Relaxed structures: RuSi

In RuSi, every Si atom was replaced by Al or Ge. Each began in the structure of RuSi, and the atoms and the lattice relaxed within its symmetry.

RuAl (P213), relaxed in LDA (VASP):
{"group": "P2_13", "cell": {"a": 4.759}, "sites": [["Al", "4a", 0.097, 0.403, 0.597], ["Ru", "4a", 0.1078, 0.8922, 0.3922]]}

RuAl (P213), held on the lattice of RuSi, relaxed in LDA (VASP):
{"group": "P2_13", "cell": {"a": 4.672}, "sites": [["Al", "4a", 0.0972, 0.4028, 0.5972], ["Ru", "4a", 0.1065, 0.8935, 0.3935]]}
